Relaxed structures: Ca3SiO

In Ca3SiO, one Si atom in 6 was replaced by C, Br or Te. All runs used one cell of 30 atoms, in which the atoms and the lattice relaxed.

Ca3SiO (Imma), relaxed in PBEsol0:
{"group": "Imma", "cell": {"a": 6.584, "b": 9.312, "c": 6.6}, "sites": [["Ca", "4e", 0, 0.25, 0.9703], ["Ca", "8g", 0.25, 0.015, 0.25], ["O", "4a", 0, 0, 0], ["Si", "4e", 0, 0.25, 0.4996]]}

C substituting for Si in Ca3SiO (Imma), 1 in 6, relaxed in r2SCAN (doubtful: the result may have an error that comes from the set-up or the analysis):
{"group": "Imm2", "cell": {"a": 9.362, "b": 19.887, "c": 6.562}, "sites": [["C", "2b", 0, 0.5, 0.2828], ["Ca", "2a", 0, 0, 0.1856], ["Ca", "2b", 0, 0.5, 0.8802], ["Ca", "4d", 0, 0.1599, 0.8051], ["Ca", "4d", 0, 0.3276, 0.1955], ["Ca", "8e", 0.1948, 0.4252, 0.4736], ["Ca", "8e", 0.219, 0.0887, 0.4777], ["Ca", "8e", 0.2255, 0.2571, 0.5232], ["O", "4c", 0.2443, 0.5, 0.7475], ["O", "8e", 0.2478, 0.3347, 0.2512], ["Si", "2a", 0, 0, 0.732], ["Si", "4d", 0, 0.1722, 0.259], ["Si", "4d", 0, 0.3377, 0.7514]]}

C substituting for Si in Ca3SiO (Imma), 1 in 6, relaxed in PBEsol (doubtful: the result may have an error that comes from the set-up or the analysis):
{"group": "Imm2", "cell": {"a": 9.284, "b": 19.729, "c": 6.511}, "sites": [["C", "2b", 0, 0.5, 0.2837], ["Ca", "2a", 0, 0, 0.1849], ["Ca", "2b", 0, 0.5, 0.8799], ["Ca", "4d", 0, 0.1601, 0.8054], ["Ca", "4d", 0, 0.3278, 0.1952], ["Ca", "8e", 0.1949, 0.425, 0.474], ["Ca", "8e", 0.2188, 0.0886, 0.4781], ["Ca", "8e", 0.2254, 0.2569, 0.5225], ["O", "4c", 0.2442, 0.5, 0.7477], ["O", "8e", 0.248, 0.3347, 0.2511], ["Si", "2a", 0, 0, 0.7313], ["Si", "4d", 0, 0.1721, 0.2592], ["Si", "4d", 0, 0.3373, 0.7514]]}

C substituting for Si in Ca3SiO (Imma), 1 in 6, relaxed in PBEsol0 (doubtful: the result may have an error that comes from the set-up or the analysis):
{"group": "Imm2", "cell": {"a": 9.279, "b": 19.709, "c": 6.511}, "sites": [["C", "2a", 0, 0, 0.7193], ["Ca", "2a", 0, 0, 0.1226], ["Ca", "2b", 0, 0.5, 0.8128], ["Ca", "4d", 0, 0.1715, 0.8026], ["Ca", "4d", 0, 0.3395, 0.1967], ["Ca", "8e", 0.196, 0.0751, 0.5251], ["Ca", "8e", 0.2197, 0.4116, 0.5208], ["Ca", "8e", 0.2268, 0.2434, 0.4789], ["O", "4c", 0.2442, 0, 0.252], ["O", "8e", 0.2478, 0.1653, 0.749], ["Si", "2b", 0, 0.5, 0.2675], ["Si", "4d", 0, 0.163, 0.2483], ["Si", "4d", 0, 0.3282, 0.7417]]}

C substituting for Si in Ca3SiO (Imma), 1 in 6, relaxed in HSE06 (doubtful: the result may have an error that comes from the set-up or the analysis):
{"group": "Imm2", "cell": {"a": 9.375, "b": 19.908, "c": 6.57}, "sites": [["C", "2b", 0, 0.5, 0.2822], ["Ca", "2a", 0, 0, 0.185], ["Ca", "2b", 0, 0.5, 0.8801], ["Ca", "4d", 0, 0.1602, 0.8053], ["Ca", "4d", 0, 0.328, 0.1952], ["Ca", "8e", 0.1947, 0.425, 0.4742], ["Ca", "8e", 0.2187, 0.0886, 0.478], ["Ca", "8e", 0.2255, 0.257, 0.5227], ["O", "4c", 0.2444, 0.5, 0.7476], ["O", "8e", 0.2477, 0.3347, 0.2512], ["Si", "2a", 0, 0, 0.7316], ["Si", "4d", 0, 0.1722, 0.2588], ["Si", "4d", 0, 0.3375, 0.7515]]}

Br substituting for Si in Ca3SiO (Imma), 1 in 6, relaxed in r2SCAN (doubtful: the result may have an error that comes from the set-up or the analysis):
{"group": "Imm2", "cell": {"a": 9.408, "b": 20.003, "c": 6.799}, "sites": [["Br", "2b", 0, 0.5, 0.379], ["Ca", "2a", 0, 0, 0.2042], ["Ca", "2b", 0, 0.5, 0.797], ["Ca", "4d", 0, 0.1704, 0.7836], ["Ca", "4d", 0, 0.3289, 0.2002], ["Ca", "8e", 0.2207, 0.0849, 0.4926], ["Ca", "8e", 0.2279, 0.2489, 0.4893], ["Ca", "8e", 0.2427, 0.4123, 0.5098], ["O", "4c", 0.2457, 0, 0.2484], ["O", "8e", 0.2494, 0.3339, 0.2445], ["Si", "2a", 0, 0, 0.7479], ["Si", "4d", 0, 0.1668, 0.2391], ["Si", "4d", 0, 0.3325, 0.7422]]}

Br substituting for Si in Ca3SiO (Imma), 1 in 6, relaxed in PBEsol (doubtful: the result may have an error that comes from the set-up or the analysis):
{"group": "Imm2", "cell": {"a": 9.341, "b": 19.868, "c": 6.712}, "sites": [["Br", "2a", 0, 0, 0.6447], ["Ca", "2a", 0, 0, 0.2107], ["Ca", "2b", 0, 0.5, 0.7934], ["Ca", "4d", 0, 0.1717, 0.7958], ["Ca", "4d", 0, 0.3292, 0.2168], ["Ca", "8e", 0.2211, 0.4148, 0.5067], ["Ca", "8e", 0.2288, 0.2508, 0.5081], ["Ca", "8e", 0.2434, 0.0875, 0.4912], ["O", "4c", 0.2472, 0.5, 0.7515], ["O", "8e", 0.2497, 0.1664, 0.7544], ["Si", "2b", 0, 0.5, 0.2521], ["Si", "4d", 0, 0.1663, 0.256], ["Si", "4d", 0, 0.333, 0.7584]]}

Te substituting for Si in Ca3SiO (Imma), 1 in 6, relaxed in r2SCAN:
{"group": "Imm2", "cell": {"a": 9.422, "b": 19.957, "c": 6.666}, "sites": [["Ca", "2a", 0, 0, 0.225], ["Ca", "2b", 0, 0.5, 0.7657], ["Ca", "4d", 0, 0.171, 0.7743], ["Ca", "4d", 0, 0.3292, 0.2245], ["Ca", "8e", 0.2284, 0.0848, 0.4983], ["Ca", "8e", 0.2367, 0.2487, 0.4951], ["Ca", "8e", 0.2497, 0.413, 0.5091], ["O", "4c", 0.2492, 0.5, 0.7512], ["O", "8e", 0.2494, 0.3337, 0.2494], ["Si", "2a", 0, 0, 0.7504], ["Si", "4d", 0, 0.1667, 0.249], ["Si", "4d", 0, 0.3353, 0.7496], ["Te", "2b", 0, 0.5, 0.2534]]}

Te substituting for Si in Ca3SiO (Imma), 1 in 6, relaxed in PBEsol:
{"group": "Imm2", "cell": {"a": 9.351, "b": 19.775, "c": 6.609}, "sites": [["Ca", "2a", 0, 0, 0.2393], ["Ca", "2b", 0, 0.5, 0.7672], ["Ca", "4d", 0, 0.1707, 0.7676], ["Ca", "4d", 0, 0.3297, 0.2332], ["Ca", "8e", 0.2325, 0.4151, 0.5022], ["Ca", "8e", 0.241, 0.2512, 0.5043], ["Ca", "8e", 0.2476, 0.4134, 0.9918], ["O", "4c", 0.2491, 0, 0.249], ["O", "8e", 0.2493, 0.1662, 0.7504], ["Si", "2b", 0, 0.5, 0.2497], ["Si", "4d", 0, 0.1648, 0.2496], ["Si", "4d", 0, 0.3331, 0.751], ["Te", "2a", 0, 0, 0.748]]}

Te substituting for Si in Ca3SiO (Imma), 1 in 6, relaxed in HSE06:
{"group": "Imm2", "cell": {"a": 9.436, "b": 19.997, "c": 6.672}, "sites": [["Ca", "2a", 0, 0, 0.2343], ["Ca", "2b", 0, 0.5, 0.7744], ["Ca", "4d", 0, 0.1709, 0.7751], ["Ca", "4d", 0, 0.3291, 0.2259], ["Ca", "8e", 0.2284, 0.4151, 0.502], ["Ca", "8e", 0.2368, 0.2512, 0.5044], ["Ca", "8e", 0.2499, 0.087, 0.4911], ["O", "4c", 0.2492, 0, 0.2489], ["O", "8e", 0.2495, 0.1662, 0.7505], ["Si", "2b", 0, 0.5, 0.2497], ["Si", "4d", 0, 0.1644, 0.2505], ["Si", "4d", 0, 0.3332, 0.751], ["Te", "2a", 0, 0, 0.7466]]}
